Relaxed structures from a DFT study of Ru on Ti's site in Pb2ZrTiO6 (R3m)

They can include metastable forms and reference structures, such as a clean host or a free molecule. Learned potentials proposed many of the starting structures, and made any amorphous part.

A periodic cell (O78Pb26RuTi12Zr13, charge +3, atomic moments summing to 0.9 μB), relaxed in r2SCAN:
130
Lattice="11.4679 -3.3105 4.7477 8.6009 1.6552 -9.4954 2.867 8.2762 9.4954" pbc="T T T"
O 9.948 2.387 -7.495
Ru 8.612 1.658 -6.368
O 9.943 0.807 -5.352
O 7.256 0.894 -5.417
O 15.761 0.78 -5.317
O 12.863 0.851 -5.329
O 8.659 3.199 -5.312
Pb 11.49 3.335 -4.766
Zr 11.499 -0.01 -3.858
Zr 17.18 0.014 -3.868
Zr 8.594 4.991 -3.86
O 12.996 -0.883 -2.871
O 15.69 -0.881 -2.871
O 5.745 1.754 -2.901
O 11.431 1.754 -2.873
O 17.172 1.759 -2.879
O 7.097 4.08 -2.872
O 10.149 4.138 -2.877
O 12.833 4.053 -2.888
O 18.784 -0.819 -2.817
Pb 11.428 6.562 -2.453
Pb 8.574 1.636 -2.444
Pb 14.342 1.672 -2.434
Ti 14.345 -1.648 -1.491
Ti 5.729 3.286 -1.508
Ti 11.454 3.292 -1.497
Ti 17.189 3.311 -1.49
O 2.892 -0.006 -0.553
O 8.628 0.009 -0.586
O 14.372 -0.01 -0.555
O 18.637 2.422 -0.585
O 4.283 2.484 -0.562
O 7.152 2.457 -0.575
O 10.019 2.509 -0.56
O 12.893 2.467 -0.573
O 15.768 2.48 -0.566
O 11.49 4.977 -0.565
O 17.245 4.954 -0.555
O 10.073 7.492 -0.567
O 12.886 7.482 -0.546
Pb 5.703 -0.009 -0.05
Pb 11.447 0.005 -0.031
Pb 17.14 0.031 -0.021
Pb 8.587 4.933 -0.04
Pb 14.335 4.973 -0.04
Zr 2.869 1.642 0.853
Zr 8.585 1.652 0.879
Zr 14.311 1.659 0.885
Zr 11.463 6.588 0.875
Zr 17.226 6.608 0.87
O 11.48 -1.567 1.884
O 7.092 0.719 1.878
O 4.4 0.821 1.88
O 10.106 0.764 1.875
O 12.809 0.78 1.887
O 15.876 0.802 1.859
O 2.869 3.386 1.862
O 8.554 3.417 1.875
O 14.345 3.422 1.88
O 20.092 3.413 1.881
O 9.966 5.71 1.875
O 7.29 5.837 1.875
O 12.996 5.763 1.881
O 15.671 5.785 1.876
O 18.76 5.782 1.898
O 11.432 8.417 1.887
Pb 8.4 8.127 2.239
Pb 14.276 -1.691 2.307
Pb 8.613 -1.597 2.295
Pb 5.69 3.276 2.31
Pb 11.467 3.291 2.305
Pb 17.164 3.265 2.306
Pb 14.482 8.163 2.272
Ti 5.732 0.002 3.246
Ti 14.326 4.957 3.248
Ti 20.039 4.961 3.24
Ti 11.469 -0.01 3.253
Ti 8.601 4.947 3.251
O 10.029 -0.837 4.178
O 12.894 -0.845 4.191
O 5.761 1.645 4.183
O 11.472 1.649 4.179
O 17.216 1.647 4.172
O 4.276 4.1 4.187
O 10.014 4.113 4.188
O 15.776 4.146 4.174
O 7.143 4.174 4.174
O 12.888 4.158 4.182
O 18.641 4.15 4.182
O 8.645 6.644 4.157
O 14.349 6.636 4.167
O 20.181 6.605 4.219
Pb 14.308 1.607 4.708
Pb 8.602 1.662 4.708
Pb 5.698 6.586 4.717
Pb 11.482 6.593 4.728
Pb 17.2 6.603 4.708
Zr 5.748 3.315 5.632
Zr 11.467 3.319 5.613
Zr 17.159 3.281 5.607
Zr 8.55 8.245 5.635
O 10.006 2.353 6.636
O 12.957 2.386 6.623
O 15.671 2.417 6.636
O 7.289 2.467 6.635
O 5.703 5.069 6.63
O 11.451 5.073 6.607
O 17.269 5.052 6.612
O 4.412 7.447 6.639
O 7.115 7.371 6.641
O 10.155 7.449 6.586
O 12.838 7.374 6.605
Pb 11.427 0.181 7.008
Pb 8.566 4.982 7.064
Pb 14.33 4.982 7.059
Ti 14.329 1.638 7.993
Ti 5.708 6.607 8.017
Ti 11.469 6.635 7.987
O 12.874 0.8 8.9
O 14.33 3.29 8.929
O 7.156 5.758 8.925
O 10.023 5.822 8.916
O 12.894 5.775 8.915
O 15.776 5.781 8.902
O 18.668 5.781 8.906
Pb 11.498 3.346 9.454
Zr 14.344 4.963 10.356
O 12.854 4.097 11.396
O 8.509 6.711 11.372
Pb 14.14 4.845 13.981

A periodic cell (O78Pb26RuTi12Zr13, charge +3, atomic moments summing to 0.9 μB), relaxed in r2SCAN:
130
Lattice="11.4679 -3.3105 4.7477 8.6009 1.6552 -9.4954 2.867 8.2762 9.4954" pbc="T T T"
O 9.96 2.386 -7.529
Ru 8.591 1.648 -6.374
O 9.886 0.807 -5.391
O 7.192 0.898 -5.38
O 12.825 0.882 -5.355
O 8.591 3.206 -5.367
O 15.734 0.762 -5.312
Pb 11.527 3.332 -4.782
Zr 11.527 -0.03 -3.868
Zr 17.175 0.006 -3.891
Zr 8.599 5.009 -3.858
O 13.011 -0.864 -2.877
O 15.709 -0.921 -2.884
O 11.395 1.74 -2.891
O 17.155 1.737 -2.881
O 5.695 1.755 -2.894
O 12.839 4.03 -2.906
O 7.115 4.058 -2.88
O 10.142 4.116 -2.906
O 18.777 -0.863 -2.827
Pb 8.615 1.643 -2.455
Pb 11.46 6.589 -2.457
Pb 14.361 1.662 -2.445
Ti 14.358 -1.657 -1.502
Ti 5.734 3.277 -1.511
Ti 11.45 3.291 -1.52
Ti 17.191 3.31 -1.499
O 2.92 -0.001 -0.571
O 8.664 0.008 -0.593
O 14.398 -0.012 -0.57
O 7.14 2.445 -0.569
O 18.624 2.409 -0.586
O 4.267 2.51 -0.588
O 10.011 2.52 -0.572
O 12.88 2.453 -0.585
O 15.757 2.501 -0.583
O 11.484 4.98 -0.595
O 17.241 4.953 -0.565
O 10.091 7.51 -0.575
O 12.889 7.497 -0.551
Pb 5.695 -0.008 -0.057
Pb 11.452 0.017 -0.045
Pb 17.185 0.021 -0.024
Pb 8.583 4.922 -0.046
Pb 14.342 4.975 -0.05
Zr 2.838 1.627 0.861
Zr 8.579 1.644 0.875
Zr 14.313 1.654 0.864
Zr 11.464 6.574 0.865
O 15.899 0.836 1.839
O 2.873 3.394 1.843
O 11.43 -1.56 1.873
O 7.108 0.682 1.879
O 10.129 0.799 1.863
O 12.83 0.758 1.878
O 4.423 0.86 1.851
O 8.555 3.408 1.868
O 14.371 3.417 1.87
O 20.094 3.416 1.886
O 9.963 5.699 1.858
O 12.981 5.729 1.864
O 7.283 5.819 1.872
O 15.656 5.807 1.851
O 18.756 5.79 1.901
O 11.406 8.395 1.9
Pb 8.446 8.14 2.244
Pb 14.538 8.156 2.244
Pb 14.325 -1.673 2.298
Pb 8.672 -1.63 2.28
Pb 17.13 3.232 2.295
Pb 5.641 3.259 2.286
Pb 11.44 3.292 2.29
Ti 5.754 -0.002 3.239
Ti 11.477 -0.007 3.243
Ti 8.586 4.938 3.24
Ti 14.322 4.954 3.235
Ti 20.042 4.96 3.236
O 14.339 6.648 4.144
O 10.013 -0.808 4.17
O 12.891 -0.849 4.174
O 5.761 1.64 4.17
O 11.493 1.65 4.166
O 17.219 1.654 4.162
O 4.266 4.078 4.171
O 10.007 4.089 4.173
O 7.137 4.181 4.175
O 12.889 4.168 4.177
O 15.78 4.158 4.158
O 18.651 4.173 4.199
O 8.649 6.627 4.157
O 20.187 6.617 4.193
Pb 14.312 1.59 4.693
Pb 8.625 1.653 4.699
Pb 5.733 6.589 4.704
Pb 11.483 6.586 4.721
Pb 17.23 6.556 4.691
Zr 5.756 3.31 5.62
Zr 11.471 3.316 5.602
Zr 17.169 3.277 5.606
Zr 8.578 8.258 5.618
O 10.012 2.33 6.618
O 12.959 2.388 6.613
O 15.67 2.416 6.63
O 7.296 2.462 6.619
O 17.221 5.05 6.604
O 5.685 5.061 6.622
O 11.43 5.069 6.595
O 4.411 7.45 6.638
O 7.117 7.353 6.616
O 10.148 7.441 6.596
O 12.838 7.37 6.582
Pb 11.44 0.18 7.013
Pb 8.585 5.004 7.049
Pb 14.348 4.956 7.05
Ti 14.33 1.638 7.984
Ti 5.724 6.609 8
Ti 11.474 6.637 7.977
O 12.863 0.799 8.882
O 14.326 3.286 8.919
O 18.64 5.747 8.904
O 7.159 5.758 8.903
O 10.026 5.83 8.919
O 12.889 5.757 8.894
O 15.765 5.795 8.89
Pb 11.532 3.37 9.448
Zr 14.364 4.97 10.343
Zr 8.638 4.944 10.351
O 12.852 4.104 11.367
O 8.452 6.712 11.355
Pb 14.193 4.815 13.976

A periodic cell (O36Pb12RuTi5Zr6, charge +4), relaxed in HSE06:
60
Lattice="5.7339 -6.621 -4.7477 -2.867 8.2762 -4.7477 5.7339 6.621 4.7477" pbc="T T T"
O 2.958 0.178 -7.598
O 4.125 2.467 -7.582
Ru 2.854 1.642 -6.388
O 4.208 0.92 -5.437
O 2.813 3.136 -5.401
O 5.66 -1.656 -5.319
O 4.305 5.673 -5.324
O 1.438 5.819 -5.327
O 7.15 5.796 -5.273
Pb 5.768 3.36 -4.731
Zr 2.86 5.003 -3.874
Zr 8.581 4.985 -3.886
Zr 5.782 -0.002 -3.848
O 4.142 -0.795 -2.9
O 5.702 1.747 -2.867
O 4.369 4.099 -2.883
O 7.082 4.066 -2.872
O 1.277 4.202 -2.87
O 2.959 6.689 -2.855
O 4.2 9.104 -2.86
O 7.116 -0.994 -2.812
O 1.51 8.991 -2.844
O 7.262 8.956 -2.79
Pb 5.934 -3.139 -2.513
Pb 2.906 1.566 -2.431
Pb 8.593 1.799 -2.443
Pb 0.159 6.485 -2.439
Pb 5.479 6.583 -2.448
Ti 2.9 -1.697 -1.479
Ti -0.004 3.292 -1.483
Ti 5.72 3.313 -1.495
Ti 2.835 8.328 -1.467
Ti 8.645 -1.652 -1.435
O 7.336 7.41 -0.685
O 2.716 -0.006 -0.573
O 4.281 2.443 -0.556
O 10.05 2.403 -0.573
O 5.647 4.966 -0.581
O 1.432 7.406 -0.57
O 4.342 7.503 -0.586
O 4.319 12.373 -0.566
O 8.502 -0.057 -0.498
O 1.382 2.465 -0.548
O 7.147 2.488 -0.544
O 2.837 9.92 -0.525
Pb 0.171 0.108 -0.245
Pb 5.822 0.066 -0.058
Pb 2.856 4.866 -0.037
Pb 5.65 9.927 0.028
Pb 8.568 4.961 0.054
Zr 2.947 1.636 0.89
Zr 8.603 1.641 0.858
Zr 5.606 6.578 0.907
O 8.561 3.416 1.843
O 2.81 3.382 1.859
O 7.147 5.708 1.867
O 4.142 5.761 1.93
O 5.779 8.349 1.87
O 4.322 10.632 1.851
Pb 5.872 3.33 2.285

A periodic cell (O36Pb12RuTi5Zr6, charge +3, net moment 1 μB), relaxed in HSE06:
60
Lattice="5.7339 -6.621 -4.7477 -2.867 8.2762 -4.7477 5.7339 6.621 4.7477" pbc="T T T"
O 4.145 2.488 -7.595
Ru 2.808 1.668 -6.354
O 4.131 0.902 -5.467
O 5.684 -1.644 -5.31
O 2.787 3.197 -5.337
O 4.301 5.718 -5.324
O 1.408 5.815 -5.318
O 7.137 5.756 -5.297
Pb 5.818 3.355 -4.754
Zr 2.87 4.959 -3.897
Zr 8.595 5.005 -3.852
Zr 5.809 -0.02 -3.84
O 4.16 -0.811 -2.904
O 5.669 1.753 -2.884
O 4.384 4.134 -2.868
O 7.086 4.058 -2.875
O 1.286 4.183 -2.871
O 2.862 6.677 -2.875
O 8.57 6.777 -2.874
O 1.514 9.021 -2.857
O 4.211 9.07 -2.864
O 7.159 -0.947 -2.806
O 7.292 9.019 -2.775
Pb 5.957 -3.193 -2.517
Pb 0.232 6.489 -2.48
Pb 5.54 6.506 -2.452
Pb 2.895 1.566 -2.43
Pb 8.65 1.784 -2.447
Ti 2.909 -1.697 -1.503
Ti 0.001 3.303 -1.475
Ti 5.717 3.279 -1.497
Ti 2.856 8.315 -1.467
Ti 8.653 -1.643 -1.446
O 2.746 -0.004 -0.575
O 1.39 2.482 -0.558
O 4.278 2.469 -0.563
O 10.024 2.468 -0.56
O 5.675 4.955 -0.581
O 1.404 7.444 -0.569
O 4.296 7.451 -0.584
O 7.231 7.479 -0.622
O 4.283 12.431 -0.568
O 8.567 -0.047 -0.504
O 7.144 2.464 -0.546
O 2.853 9.913 -0.539
Pb 0.202 -0.009 -0.19
Pb 5.795 0.019 -0.027
Pb 2.906 4.867 -0.046
Pb 8.589 4.942 0.028
Pb 5.67 9.92 0.021
Zr 8.584 1.643 0.845
Zr 2.909 1.627 0.899
Zr 5.651 6.59 0.896
O 2.791 3.393 1.853
O 8.546 3.408 1.853
O 4.177 5.733 1.912
O 7.177 5.735 1.863
O 5.727 8.36 1.874
O 4.327 10.659 1.868
Pb 5.835 3.325 2.306

A periodic cell (O36Pb12RuTi5Zr6, charge +2, net moment 2 μB), relaxed in HSE06:
60
Lattice="5.7339 -6.621 -4.7477 -2.867 8.2762 -4.7477 5.7339 6.621 4.7477" pbc="T T T"
O 4.172 2.451 -7.569
Ru 2.867 1.657 -6.336
O 4.217 0.903 -5.367
O 5.719 -1.644 -5.322
O 2.861 3.264 -5.305
O 1.426 5.809 -5.33
O 4.315 5.786 -5.31
O 7.171 5.814 -5.299
Pb 5.771 3.334 -4.743
Zr 5.792 0.003 -3.85
Zr 2.87 4.941 -3.892
Zr 8.606 4.979 -3.849
O 4.23 -0.868 -2.896
O 5.704 1.762 -2.871
O 4.399 4.145 -2.858
O 7.089 4.083 -2.876
O 1.318 4.151 -2.868
O 2.86 6.691 -2.878
O 8.598 6.744 -2.863
O 1.505 9.035 -2.87
O 4.211 9.062 -2.867
O 7.215 -0.916 -2.849
O 7.286 9.063 -2.81
Pb 0.184 6.535 -2.461
Pb 5.587 6.5 -2.46
Pb 5.757 -3.173 -2.445
Pb 2.868 1.612 -2.414
Pb 8.643 1.728 -2.412
Ti 2.859 -1.656 -1.484
Ti 8.623 -1.652 -1.459
Ti 0.011 3.311 -1.474
Ti 5.739 3.288 -1.476
Ti 2.876 8.303 -1.475
O 2.83 0.003 -0.575
O 1.42 2.489 -0.557
O 7.166 2.483 -0.551
O 10.052 2.465 -0.558
O 5.733 4.973 -0.575
O 1.427 7.451 -0.574
O 4.309 7.459 -0.58
O 7.248 7.502 -0.626
O 2.858 9.932 -0.562
O 4.302 12.433 -0.566
O 8.629 -0.011 -0.545
O 4.309 2.486 -0.543
Pb 5.739 0.015 -0.007
Pb 2.883 4.919 -0.008
Pb 8.608 4.938 0.016
Pb 5.707 9.942 0.003
Zr 8.599 1.647 0.889
Zr 2.877 1.656 0.89
Zr 5.692 6.604 0.888
O 2.886 3.404 1.875
O 8.583 3.418 1.851
O 4.223 5.758 1.9
O 7.246 5.775 1.863
O 5.759 8.369 1.87
O 4.359 10.674 1.871
Pb 5.746 3.302 2.323
Pb 5.74 6.607 4.621

A periodic cell (O36Pb12RuTi5Zr6, charge +1, net moment 3 μB), relaxed in HSE06:
60
Lattice="5.7339 -6.621 -4.7477 -2.867 8.2762 -4.7477 5.7339 6.621 4.7477" pbc="T T T"
O 4.206 2.432 -7.591
Ru 2.868 1.656 -6.343
O 5.727 -1.656 -5.323
O 4.262 0.852 -5.329
O 2.869 3.27 -5.326
O 1.425 5.797 -5.322
O 4.313 5.794 -5.316
O 7.17 5.82 -5.307
Pb 2.872 -1.644 -4.746
Pb -0.001 3.312 -4.743
Pb 5.736 3.311 -4.746
Zr 5.745 0.007 -3.864
Zr 2.868 4.957 -3.872
Zr 8.603 4.964 -3.858
O 4.223 -0.882 -2.875
O 7.229 -0.888 -2.867
O 5.718 1.758 -2.874
O 1.342 4.103 -2.871
O 4.387 4.107 -2.869
O 7.087 4.087 -2.872
O 2.869 6.701 -2.875
O 1.51 9.038 -2.874
O 4.216 9.051 -2.875
O 8.602 6.736 -2.846
O 7.261 9.051 -2.839
Pb 5.755 -3.207 -2.431
Pb 2.877 1.651 -2.426
Pb 8.627 1.679 -2.409
Pb 0.089 6.593 -2.424
Pb 5.65 6.57 -2.435
Ti 2.867 -1.654 -1.482
Ti 8.616 -1.652 -1.475
Ti 0.007 3.309 -1.481
Ti 5.741 3.301 -1.482
Ti 2.87 8.297 -1.48
O 2.838 0 -0.574
O 8.621 -0.003 -0.567
O 1.413 2.47 -0.562
O 4.304 2.481 -0.559
O 7.161 2.483 -0.558
O 10.054 2.466 -0.561
O 5.73 4.965 -0.582
O 1.439 7.453 -0.573
O 4.297 7.457 -0.58
O 7.214 7.469 -0.577
O 2.865 9.936 -0.565
O 4.301 12.433 -0.561
Pb 5.744 0.01 0
Pb 2.877 4.966 0.004
Zr 2.882 1.661 0.885
Zr 8.6 1.658 0.888
Zr 5.734 6.622 0.873
O 2.87 3.409 1.875
O 8.59 3.407 1.872
O 7.239 5.741 1.876
O 4.227 5.754 1.878
O 5.735 8.367 1.876
O 4.371 10.697 1.874
Pb 5.756 3.341 2.328
Pb 5.745 6.636 4.633

A periodic cell (O36Pb12RuTi5Zr6, net moment 2 μB), relaxed in HSE06:
60
Lattice="5.7339 -6.621 -4.7477 -2.867 8.2762 -4.7477 5.7339 6.621 4.7477" pbc="T T T"
O 4.202 2.433 -7.585
Ru 2.862 1.653 -6.364
O 5.743 -1.679 -5.312
O 4.348 0.828 -5.281
O 2.899 3.349 -5.287
O 1.411 5.815 -5.304
O 4.313 5.82 -5.309
O 7.169 5.818 -5.326
Pb 5.669 3.271 -4.753
Pb 2.889 -1.602 -4.749
Pb 0.041 3.318 -4.749
Pb 2.87 8.265 -4.74
Zr 5.728 0.013 -3.865
Zr 2.87 4.946 -3.869
Zr 8.599 4.944 -3.871
O 4.218 -0.874 -2.859
O 7.251 -0.877 -2.874
O 5.738 1.759 -2.857
O 1.35 4.087 -2.863
O 4.392 4.103 -2.853
O 7.085 4.087 -2.87
O 2.879 6.717 -2.88
O 8.612 6.699 -2.872
O 1.502 9.043 -2.876
O 4.215 9.056 -2.886
O 7.23 9.078 -2.861
Pb 5.736 -3.279 -2.388
Pb 2.887 1.66 -2.429
Pb 8.61 1.672 -2.416
Pb 0.014 6.605 -2.38
Pb 5.692 6.589 -2.437
Ti 2.862 -1.651 -1.481
Ti 8.607 -1.649 -1.487
Ti 0.006 3.303 -1.485
Ti 5.744 3.311 -1.482
Ti 2.873 8.28 -1.489
O 2.832 0.004 -0.574
O 8.621 0.002 -0.58
O 1.412 2.459 -0.567
O 4.304 2.484 -0.56
O 7.163 2.49 -0.567
O 10.048 2.467 -0.576
O 5.74 4.968 -0.582
O 1.464 7.441 -0.564
O 4.303 7.455 -0.586
O 7.203 7.455 -0.586
O 2.87 9.93 -0.585
O 4.294 12.429 -0.575
Pb 2.864 4.981 0.009
Zr 2.875 1.659 0.875
Zr 8.595 1.676 0.879
Zr 5.742 6.626 0.864
O 2.861 3.403 1.872
O 8.589 3.422 1.873
O 4.23 5.75 1.867
O 7.244 5.752 1.871
O 5.739 8.369 1.863
O 4.379 10.694 1.871
Pb 5.746 3.332 2.33
Pb 5.711 6.614 4.664

A periodic cell (O36Pb12RuTi5Zr6, charge -1, net moment 1 μB), relaxed in HSE06:
60
Lattice="5.7339 -6.621 -4.7477 -2.867 8.2762 -4.7477 5.7339 6.621 4.7477" pbc="T T T"
O 4.244 2.475 -7.641
Pb 2.851 4.945 -7.1
Ru 2.855 1.649 -6.365
O 5.678 -1.692 -5.268
O 4.347 0.793 -5.276
O 2.76 3.37 -5.269
O 4.329 5.769 -5.285
O 7.18 5.819 -5.32
O 1.443 5.853 -5.299
Pb 0.112 3.254 -4.751
Pb 2.949 -1.526 -4.748
Pb 5.674 3.309 -4.735
Pb 2.873 8.258 -4.717
Zr 5.762 0.005 -3.852
Zr 8.611 4.927 -3.868
Zr 2.848 4.959 -3.848
O 4.178 -0.809 -2.86
O 5.706 1.757 -2.865
O 4.311 4.025 -2.862
O 7.015 4.132 -2.862
O 2.882 6.729 -2.865
O 8.594 6.68 -2.866
O 1.473 9.004 -2.871
O 7.183 9.023 -2.858
O 4.181 9.095 -2.856
O 7.225 -0.928 -2.836
O 1.29 4.108 -2.848
Pb 3.027 1.676 -2.451
Pb 8.803 1.668 -2.434
Pb 5.818 6.634 -2.363
Pb -0.024 6.756 -2.375
Ti 2.849 -1.659 -1.467
Ti 8.593 -1.635 -1.464
Ti 0.036 3.335 -1.468
Ti 5.784 3.306 -1.475
Ti 2.889 8.261 -1.475
O 2.819 -0.015 -0.569
O 4.314 2.424 -0.589
O 10.061 2.412 -0.56
O 1.425 2.496 -0.569
O 1.455 7.413 -0.552
O 2.801 9.919 -0.56
O 8.581 -0.018 -0.536
O 7.155 2.512 -0.542
O 5.624 4.922 -0.538
O 7.098 7.353 -0.492
O 4.26 7.461 -0.539
O 4.321 12.371 -0.543
Pb 0.023 0.04 -0.028
Pb 2.917 4.994 0.032
Zr 2.88 1.675 0.861
Zr 8.584 1.692 0.881
Zr 5.778 6.603 0.892
O 2.941 3.413 1.867
O 8.682 3.405 1.896
O 7.203 5.655 1.923
O 4.17 5.805 1.896
O 5.682 8.356 1.888
O 4.304 10.642 1.923
Pb 5.712 3.313 2.362

A periodic cell (O36Pb12RuTi5Zr6, charge -2), relaxed in HSE06:
60
Lattice="5.7339 -6.621 -4.7477 -2.867 8.2762 -4.7477 5.7339 6.621 4.7477" pbc="T T T"
O 4.264 2.495 -7.646
Pb 2.805 4.84 -7.085
Ru 2.857 1.652 -6.38
O 5.665 -1.708 -5.255
O 4.344 5.755 -5.278
O 7.195 5.83 -5.34
O 1.45 5.893 -5.286
O 4.431 0.801 -5.229
O 2.738 3.427 -5.213
Pb 2.97 -1.462 -4.759
Pb 0.167 3.221 -4.757
Pb 5.599 3.268 -4.744
Pb 2.855 8.263 -4.723
Pb 8.578 8.279 -4.713
Zr 8.608 4.9 -3.888
Zr 5.78 0.001 -3.841
Zr 2.846 4.98 -3.825
O 4.178 -0.774 -2.856
O 5.749 1.756 -2.86
O 4.306 4.009 -2.854
O 7.003 4.143 -2.872
O 8.63 6.625 -2.896
O 2.926 6.759 -2.863
O 1.463 8.991 -2.888
O 7.135 9.047 -2.888
O 4.164 9.143 -2.874
O 7.247 -0.955 -2.839
O 1.279 4.138 -2.837
Pb 3.017 1.655 -2.448
Pb 8.809 1.676 -2.444
Pb 5.918 6.696 -2.38
Pb -0.118 6.791 -2.373
Ti 2.848 -1.667 -1.47
Ti 8.574 -1.641 -1.464
Ti 0.033 3.342 -1.468
Ti 5.789 3.332 -1.491
Ti 2.893 8.24 -1.483
O 2.81 -0.007 -0.588
O 4.333 2.409 -0.601
O 10.065 2.401 -0.58
O 1.446 2.521 -0.582
O 7.173 2.539 -0.568
O 2.777 9.923 -0.592
O 4.335 12.349 -0.559
O 8.561 -0.019 -0.548
O 5.622 4.926 -0.54
O 7.106 7.343 -0.467
O 1.496 7.385 -0.546
O 4.288 7.496 -0.546
Pb 2.911 4.989 0.034
Zr 2.877 1.675 0.838
Zr 8.568 1.715 0.863
Zr 5.777 6.593 0.898
O 2.975 3.407 1.859
O 8.718 3.428 1.891
O 7.209 5.652 1.918
O 4.169 5.818 1.887
O 5.717 8.353 1.885
O 4.295 10.604 1.916
Pb 5.68 3.292 2.347

A periodic cell (O36Pb12RuTi5Zr6, charge -4, net moment 2 μB), relaxed in HSE06:
60
Lattice="5.7339 -6.621 -4.7477 -2.867 8.2762 -4.7477 5.7339 6.621 4.7477" pbc="T T T"
Pb 2.854 1.673 -9.393
O 4.169 2.628 -7.762
Pb 2.882 4.523 -7.198
Ru 3.067 1.116 -5.396
O 4.951 1.082 -5.449
O 7.099 5.744 -5.359
O 4.291 5.749 -5.274
O 5.529 -1.689 -5.24
O 2.596 3.495 -5.227
O 1.343 5.913 -5.107
Pb 2.964 -1.548 -4.859
Pb 0.216 3.277 -4.861
Pb 5.75 3.336 -4.785
Zr 5.759 -0.068 -3.879
Zr 8.641 4.894 -3.916
Zr 2.874 4.985 -3.821
O 8.404 6.642 -3.013
O 7.043 9.041 -3.033
O 7.264 -0.955 -2.896
O 5.622 1.685 -2.877
O 7.064 4.009 -2.904
O 2.857 6.77 -2.858
O 4.137 9.131 -2.924
O 4.32 4.022 -2.8
O 1.279 4.183 -2.804
O 1.358 8.954 -2.842
O 4.208 -0.833 -2.735
Pb 3.089 1.494 -2.674
Pb 0.129 6.896 -2.676
Pb 6.061 6.939 -2.598
Pb 8.725 1.757 -2.439
Ti 8.517 -1.666 -1.478
Ti 0.043 3.354 -1.492
Ti 5.738 3.395 -1.492
Ti 2.923 8.201 -1.457
Ti 2.894 -1.689 -1.437
O 7.146 2.387 -0.682
O 8.483 -0.074 -0.568
O 10.052 2.365 -0.593
O 6.856 7.62 -0.557
O 2.715 9.905 -0.617
O 1.391 2.68 -0.482
O 5.809 4.953 -0.534
O 1.658 7.252 -0.48
O 4.285 7.5 -0.511
O 4.246 12.38 -0.544
O 2.766 -0.094 -0.408
O 4.48 2.506 -0.421
Pb 5.777 0.062 -0.028
Pb 2.899 5.051 0
Zr 2.88 1.719 0.729
Zr 8.513 1.852 0.825
Zr 5.766 6.618 0.934
O 2.929 3.388 1.877
O 7.248 5.726 1.911
O 4.206 5.754 1.869
O 5.759 8.383 1.903
O 4.248 10.622 1.959
O 8.659 3.307 2.144
Pb 5.601 3.334 2.346

A periodic cell (O36Pb12RuTi5Zr6, charge -3, net moment 1 μB), relaxed in HSE06:
60
Lattice="5.7339 -6.621 -4.7477 -2.867 8.2762 -4.7477 5.7339 6.621 4.7477" pbc="T T T"
O 4.196 2.566 -7.786
Pb 2.939 4.615 -7.067
Ru 2.915 1.304 -5.769
O 4.894 1.086 -5.438
O 5.514 -1.667 -5.306
O 4.292 5.683 -5.318
O 1.439 5.838 -5.261
O 7.168 5.84 -5.26
O 2.732 3.3 -5.073
Pb 2.944 -1.442 -4.898
Pb 0.121 3.246 -4.778
Pb 5.742 3.28 -4.771
Pb 5.674 -6.416 -4.719
Zr 5.813 -0.035 -3.9
Zr 2.877 4.95 -3.795
Zr 8.612 4.996 -3.825
O 7.066 8.955 -3.056
O 7.256 -1.018 -2.895
O 4.186 -0.755 -2.894
O 5.674 1.709 -2.894
O 7.111 3.988 -2.877
O 2.912 6.758 -2.888
O 1.419 8.958 -2.856
O 4.204 9.064 -2.871
Pb 3.01 1.406 -2.776
O 4.371 4.083 -2.787
O 1.271 4.213 -2.785
Pb 5.808 6.956 -2.554
Pb 8.643 1.884 -2.469
O 8.661 6.463 -2.524
Pb 0.034 6.834 -2.542
Pb 2.712 11.603 -2.351
Ti 8.545 -1.631 -1.468
Ti 0.059 3.352 -1.497
Ti 5.715 3.39 -1.485
Ti 2.888 8.237 -1.464
Ti 2.871 -1.698 -1.444
O 10.068 2.339 -0.582
O 7.182 2.455 -0.634
O 6.699 7.65 -0.624
O 2.747 9.927 -0.595
O 8.44 -0.091 -0.55
O 2.91 -0.041 -0.55
O 4.439 2.483 -0.488
O 1.388 2.622 -0.494
O 5.756 4.941 -0.501
O 1.619 7.254 -0.53
O 4.21 7.46 -0.495
O 4.305 12.433 -0.492
Pb 5.724 -0.011 -0.02
Pb 2.932 5.015 0.012
Zr 2.913 1.689 0.75
Zr 8.516 1.816 0.835
Zr 5.736 6.617 0.912
O 3.005 3.351 1.904
O 4.198 5.742 1.903
O 7.258 5.797 1.908
O 5.812 8.382 1.898
O 4.256 10.52 1.885
O 8.635 3.391 2.003

A periodic cell (O36Pb12RuTi5Zr6, charge -4), relaxed in HSE06:
60
Lattice="5.7339 -6.621 -4.7477 -2.867 8.2762 -4.7477 5.7339 6.621 4.7477" pbc="T T T"
Pb 2.852 1.671 -9.399
O 4.198 2.598 -7.754
Pb 2.815 4.491 -7.192
O 4.992 0.902 -5.524
O 7.108 5.786 -5.358
Ru 3.235 1.458 -5.26
O 4.307 5.633 -5.274
O 5.501 -1.715 -5.196
O 2.486 3.367 -5.181
O 1.381 5.823 -5.185
Pb 2.934 -1.371 -4.82
Pb 0.13 3.187 -4.826
Pb 5.737 3.394 -4.76
Zr 8.641 4.895 -3.949
Zr 5.761 -0.025 -3.847
Zr 2.826 4.964 -3.797
O 8.518 6.634 -3.009
O 7.068 9.058 -3.041
O 7.229 -1.057 -2.894
O 7.019 4.121 -2.924
O 2.885 6.741 -2.857
O 1.352 8.893 -2.861
O 4.098 9.173 -2.946
O 5.796 1.705 -2.838
O 4.292 3.975 -2.794
O 1.265 4.191 -2.765
Pb 0.004 6.863 -2.807
O 4.207 -0.814 -2.712
Pb 3.062 1.542 -2.663
Pb 8.695 1.76 -2.455
Pb 6.149 6.929 -2.506
Ti 2.903 -1.706 -1.471
Ti 8.49 -1.68 -1.478
Ti 5.749 3.403 -1.488
Ti 2.886 8.191 -1.458
Ti 0.001 3.373 -1.445
O 7.246 2.554 -0.69
O 8.417 -0.069 -0.586
O 10.036 2.367 -0.602
O 4.349 7.572 -0.553
O 2.676 9.905 -0.638
O 4.271 12.331 -0.597
O 5.753 4.974 -0.53
O 6.965 7.591 -0.515
O 2.78 -0.167 -0.38
O 4.56 2.453 -0.388
O 1.361 2.68 -0.424
O 1.731 7.249 -0.4
Pb 5.712 0.026 -0.005
Pb 2.852 5.042 -0.001
Zr 2.875 1.712 0.704
Zr 8.486 1.804 0.801
Zr 5.738 6.633 0.921
O 3.009 3.348 1.885
O 8.668 3.399 1.95
O 4.166 5.785 1.863
O 7.259 5.771 1.894
O 5.765 8.395 1.889
O 4.23 10.61 1.95
Pb 5.558 3.317 2.299
